Relaxed structures: SnGe3

In SnGe3, one Sn atom in 8 was replaced by Ga, In or Sb. All runs used one cell of 32 atoms, in which the atoms and the lattice relaxed.

SnGe3 (I-42d), relaxed in HSE06:
{"group": "I-42d", "cell": {"a": 5.916, "c": 11.754}, "sites": [["Ge", "4b", 0, 0, 0.5], ["Ge", "8d", 0.2256, 0.25, 0.625], ["Sn", "4a", 0, 0, 0]]}

Ga substituting for Sn in SnGe3 (I-42d), 1 in 8, relaxed in r2SCAN:
{"group": "I-4", "cell": {"a": 8.315, "c": 23.413}, "sites": [["Ga", "2d", 0, 0.5, 0.75], ["Ge", "4e", 0, 0, 0.2486], ["Ge", "4f", 0, 0.5, 0.0009], ["Ge", "8g", 0.0123, 0.2629, 0.5627], ["Ge", "8g", 0.0124, 0.2613, 0.0636], ["Ge", "8g", 0.0125, 0.7643, 0.3126], ["Ge", "8g", 0.013, 0.7489, 0.8083], ["Ge", "8g", 0.2461, 0.7491, 0.8738], ["Sn", "2a", 0, 0, 0], ["Sn", "2b", 0, 0, 0.5], ["Sn", "2c", 0, 0.5, 0.25], ["Sn", "8g", 0.2459, 0.2507, 0.8735]]}

Ga substituting for Sn in SnGe3 (I-42d), 1 in 8, relaxed in PBEsol:
{"group": "I-4", "cell": {"a": 8.305, "c": 23.381}, "sites": [["Ga", "2d", 0, 0.5, 0.75], ["Ge", "4e", 0, 0, 0.2485], ["Ge", "4f", 0, 0.5, 0.0009], ["Ge", "8g", 0.0122, 0.2629, 0.5627], ["Ge", "8g", 0.0124, 0.2613, 0.0636], ["Ge", "8g", 0.0125, 0.7644, 0.3126], ["Ge", "8g", 0.013, 0.7486, 0.8082], ["Ge", "8g", 0.2459, 0.7492, 0.8737], ["Sn", "2a", 0, 0, 0], ["Sn", "2b", 0, 0, 0.5], ["Sn", "2c", 0, 0.5, 0.25], ["Sn", "8g", 0.2458, 0.2506, 0.8735]]}

Ga substituting for Sn in SnGe3 (I-42d), 1 in 8, relaxed in HSE06:
{"group": "I-4", "cell": {"a": 8.325, "c": 23.445}, "sites": [["Ga", "2d", 0, 0.5, 0.75], ["Ge", "4e", 0, 0, 0.2486], ["Ge", "4f", 0, 0.5, 0.0007], ["Ge", "8g", 0.012, 0.2625, 0.5627], ["Ge", "8g", 0.012, 0.2611, 0.0635], ["Ge", "8g", 0.0121, 0.7639, 0.3126], ["Ge", "8g", 0.0127, 0.7493, 0.8085], ["Ge", "8g", 0.2463, 0.7494, 0.8738], ["Sn", "2a", 0, 0, 0], ["Sn", "2b", 0, 0, 0.5], ["Sn", "2c", 0, 0.5, 0.25], ["Sn", "8g", 0.2461, 0.2506, 0.8736]]}

In substituting for Sn in SnGe3 (I-42d), 1 in 8, relaxed in r2SCAN:
{"group": "I-4", "cell": {"a": 8.351, "c": 23.541}, "sites": [["Ge", "4e", 0, 0, 0.2489], ["Ge", "4f", 0, 0.5, 0.5012], ["Ge", "8g", 0.0119, 0.2641, 0.0619], ["Ge", "8g", 0.0124, 0.2615, 0.5633], ["Ge", "8g", 0.0124, 0.7633, 0.3123], ["Ge", "8g", 0.0137, 0.76, 0.812], ["Ge", "8g", 0.248, 0.2494, 0.1251], ["In", "2d", 0, 0.5, 0.75], ["Sn", "2a", 0, 0, 0], ["Sn", "2b", 0, 0, 0.5], ["Sn", "2c", 0, 0.5, 0.25], ["Sn", "8g", 0.2484, 0.2486, 0.8744]]}

In substituting for Sn in SnGe3 (I-42d), 1 in 8, relaxed in PBEsol:
{"group": "I-4", "cell": {"a": 8.342, "c": 23.504}, "sites": [["Ge", "4e", 0, 0, 0.2488], ["Ge", "4f", 0, 0.5, 0.5013], ["Ge", "8g", 0.0119, 0.2642, 0.0619], ["Ge", "8g", 0.0123, 0.2614, 0.5634], ["Ge", "8g", 0.0125, 0.7633, 0.3122], ["Ge", "8g", 0.0137, 0.7596, 0.8119], ["Ge", "8g", 0.2479, 0.2494, 0.1251], ["In", "2d", 0, 0.5, 0.75], ["Sn", "2a", 0, 0, 0], ["Sn", "2b", 0, 0, 0.5], ["Sn", "2c", 0, 0.5, 0.25], ["Sn", "8g", 0.2484, 0.7515, 0.1256]]}

In substituting for Sn in SnGe3 (I-42d), 1 in 8, relaxed in HSE06:
{"group": "I-4", "cell": {"a": 8.355, "c": 23.585}, "sites": [["Ge", "4e", 0, 0, 0.249], ["Ge", "4f", 0, 0.5, 0.5012], ["Ge", "8g", 0.0116, 0.2638, 0.0618], ["Ge", "8g", 0.012, 0.2612, 0.5633], ["Ge", "8g", 0.0121, 0.7628, 0.3123], ["Ge", "8g", 0.0133, 0.76, 0.8121], ["Ge", "8g", 0.248, 0.2495, 0.1251], ["In", "2d", 0, 0.5, 0.75], ["Sn", "2a", 0, 0, 0], ["Sn", "2b", 0, 0, 0.5], ["Sn", "2c", 0, 0.5, 0.25], ["Sn", "8g", 0.2485, 0.7514, 0.1255]]}

Sb substituting for Sn in SnGe3 (I-42d), 1 in 8, relaxed in r2SCAN:
{"group": "I-4", "cell": {"a": 8.399, "c": 23.517}, "sites": [["Ge", "4e", 0, 0, 0.2515], ["Ge", "4f", 0, 0.5, 0.0008], ["Ge", "8g", 0.0116, 0.7672, 0.8133], ["Ge", "8g", 0.0127, 0.261, 0.0629], ["Ge", "8g", 0.0127, 0.7613, 0.3128], ["Ge", "8g", 0.0128, 0.2633, 0.5619], ["Ge", "8g", 0.2487, 0.2495, 0.6248], ["Sb", "2d", 0, 0.5, 0.75], ["Sn", "2a", 0, 0, 0], ["Sn", "2b", 0, 0, 0.5], ["Sn", "2c", 0, 0.5, 0.25], ["Sn", "8g", 0.2486, 0.2487, 0.3755]]}

Sb substituting for Sn in SnGe3 (I-42d), 1 in 8, relaxed in PBEsol:
{"group": "I-4", "cell": {"a": 8.388, "c": 23.477}, "sites": [["Ge", "4e", 0, 0, 0.2516], ["Ge", "4f", 0, 0.5, 0.0012], ["Ge", "8g", 0.0114, 0.7671, 0.8134], ["Ge", "8g", 0.0127, 0.7612, 0.3128], ["Ge", "8g", 0.0127, 0.2607, 0.063], ["Ge", "8g", 0.0128, 0.2635, 0.5617], ["Ge", "8g", 0.2483, 0.2496, 0.6248], ["Sb", "2d", 0, 0.5, 0.75], ["Sn", "2a", 0, 0, 0], ["Sn", "2b", 0, 0, 0.5], ["Sn", "2c", 0, 0.5, 0.25], ["Sn", "8g", 0.2483, 0.7516, 0.6244]]}

Sb substituting for Sn in SnGe3 (I-42d), 1 in 8, relaxed in HSE06:
{"group": "I-4", "cell": {"a": 8.404, "c": 23.539}, "sites": [["Ge", "4e", 0, 0, 0.2515], ["Ge", "4f", 0, 0.5, 0.0009], ["Ge", "8g", 0.0113, 0.7667, 0.8132], ["Ge", "8g", 0.0123, 0.2606, 0.0629], ["Ge", "8g", 0.0123, 0.761, 0.3128], ["Ge", "8g", 0.0124, 0.263, 0.5619], ["Ge", "8g", 0.2486, 0.2495, 0.6248], ["Sb", "2d", 0, 0.5, 0.75], ["Sn", "2a", 0, 0, 0], ["Sn", "2b", 0, 0, 0.5], ["Sn", "2c", 0, 0.5, 0.25], ["Sn", "8g", 0.2486, 0.7513, 0.6245]]}
